Relaxed structures: GaAl5N6

The amount of C in GaAl5N6 was varied, by putting it in place of one N atom (site 4 of 4) in cells of 48 and 12 atoms. In each cell the atoms and the lattice relaxed.

GaAl5N6 (R3), relaxed in r2SCAN (VASP):
{"group": "R3", "cell": {"a": 5.4, "c": 15.054}, "sites": [["Al", "3a", 0, 0, 0.334], ["Al", "3a", 0, 0, 0.9993], ["Al", "9b", 0.0018, 0.667, 0.8335], ["Ga", "3a", 0, 0, 0.6665], ["N", "3a", 0, 0, 0.2077], ["N", "3a", 0, 0, 0.5367], ["N", "3a", 0, 0, 0.8727], ["N", "9b", 0.0012, 0.6587, 0.7075]]}

GaAl5N6 (R3), relaxed in PBEsol+D3(BJ) (GPAW):
{"group": "R3", "cell": {"a": 5.405, "c": 15.042}, "sites": [["Al", "3a", 0, 0, 0.3342], ["Al", "3a", 0, 0, 0.9991], ["Al", "9b", 0.0024, 0.6671, 0.8336], ["Ga", "3a", 0, 0, 0.6667], ["N", "3a", 0, 0, 0.2079], ["N", "3a", 0, 0, 0.5359], ["N", "3a", 0, 0, 0.8723], ["N", "9b", 0.0015, 0.6568, 0.7077]]}

C substituting for N (site 4 of 4) in GaAl5N6 (R3), 4.17% C, spin-polarized, relaxed in r2SCAN (VASP):
{"group": "R3", "cell": {"a": 10.849, "c": 15.028}, "sites": [["Al", "3a", 0, 0, 0.6661], ["Al", "3a", 0, 0, 0.9972], ["Al", "9b", 0.0006, 0.6658, 0.833], ["Al", "9b", 0.0007, 0.166, 0.4993], ["Al", "9b", 0.001, 0.1742, 0.1659], ["Al", "9b", 0.1661, 0.002, 0.8329], ["Al", "9b", 0.1667, 0.8329, 0.9996], ["Al", "9b", 0.1668, 0.8328, 0.3338], ["C", "3a", 0, 0, 0.1332], ["Ga", "3a", 0, 0, 0.331], ["Ga", "9b", 0.0012, 0.501, 0.3337], ["N", "3a", 0, 0, 0.462], ["N", "3a", 0, 0, 0.793], ["N", "9b", 0.0004, 0.6712, 0.2927], ["N", "9b", 0.0009, 0.1729, 0.2927], ["N", "9b", 0.0034, 0.1663, 0.9597], ["N", "9b", 0.0044, 0.5018, 0.4635], ["N", "9b", 0.1659, 0.8325, 0.4608], ["N", "9b", 0.1667, 0.0044, 0.6258], ["N", "9b", 0.1685, 0.3375, 0.1257]]}

C substituting for N (site 4 of 4) in GaAl5N6 (R3), 4.17% C, spin-polarized, relaxed in PBEsol (VASP):
{"group": "R3", "cell": {"a": 10.871, "c": 15.042}, "sites": [["Al", "3a", 0, 0, 0.666], ["Al", "3a", 0, 0, 0.998], ["Al", "9b", 0.0006, 0.6658, 0.8329], ["Al", "9b", 0.0009, 0.1735, 0.1658], ["Al", "9b", 0.001, 0.1662, 0.4992], ["Al", "9b", 0.1662, 0.0022, 0.8327], ["Al", "9b", 0.1665, 0.8329, 0.9996], ["Al", "9b", 0.1668, 0.8327, 0.3337], ["C", "3a", 0, 0, 0.1327], ["Ga", "3a", 0, 0, 0.331], ["Ga", "9b", 0.0011, 0.5008, 0.3337], ["N", "3a", 0, 0, 0.4618], ["N", "3a", 0, 0, 0.793], ["N", "9b", 0.0003, 0.6704, 0.2929], ["N", "9b", 0.0008, 0.1721, 0.2931], ["N", "9b", 0.0027, 0.1664, 0.9598], ["N", "9b", 0.0044, 0.5018, 0.4633], ["N", "9b", 0.1658, 0.8324, 0.4607], ["N", "9b", 0.1666, 0.0037, 0.6259], ["N", "9b", 0.1684, 0.3375, 0.1259]]}

C substituting for N (site 4 of 4) in GaAl5N6 (R3), 16.7% C, spin-polarized, relaxed in r2SCAN (VASP):
12
Lattice="2.7504 -4.7638 0 -5.5008 0 0 0 3.1759 -4.9848" pbc="T T T"
Ga 0 0 -4.951
Al -2.75 -1.588 -4.939
N 0.947 -1.641 -4.391
N -1.895 0.001 -4.391
N -4.553 1.64 -4.391
Al -1.799 -3.113 -2.466
Al 0.954 -1.649 -2.466
Al -1.906 -0.002 -2.466
C 0 0 -2.006
N 0 -3.176 -1.926
N -2.75 -1.588 -1.894
Al -2.75 -1.588 -0.005

C substituting for N (site 4 of 4) in GaAl5N6 (R3), 16.7% C, spin-polarized, relaxed in PBEsol (VASP):
12
Lattice="2.7454 -4.7552 0 -5.4908 0 0 0 3.1701 -5.024" pbc="T T T"
Al -2.745 -1.585 -4.997
Ga 0 0 -4.989
N 0.936 -1.631 -4.422
N -1.881 0.005 -4.422
N -4.546 1.626 -4.422
Al -1.801 -3.117 -2.499
Al 0.946 -1.637 -2.499
Al -1.891 -0.001 -2.499
C 0 0 -1.975
N 0 -3.17 -1.93
N -2.745 -1.585 -1.91
Al -2.745 -1.585 -0.01

C substituting for N (site 4 of 4) in GaAl5N6 (R3), 16.7% C, spin-polarized, relaxed in PBEsol+D3(BJ) (GPAW):
12
Lattice="2.7439 -4.7525 0 -5.4877 0 0 0 3.1683 -5.0022" pbc="T T T"
Al -2.744 -1.584 -4.985
Ga 0 0 -4.955
N 0.948 -1.645 -4.401
N -1.898 0.002 -4.401
N -4.537 1.643 -4.401
Al -1.8 -3.112 -2.485
Al 0.949 -1.638 -2.485
Al -1.893 -0.003 -2.485
C 0 0 -1.982
N 0 -3.168 -1.934
N -2.744 -1.584 -1.898
Al -2.744 -1.584 -0.005
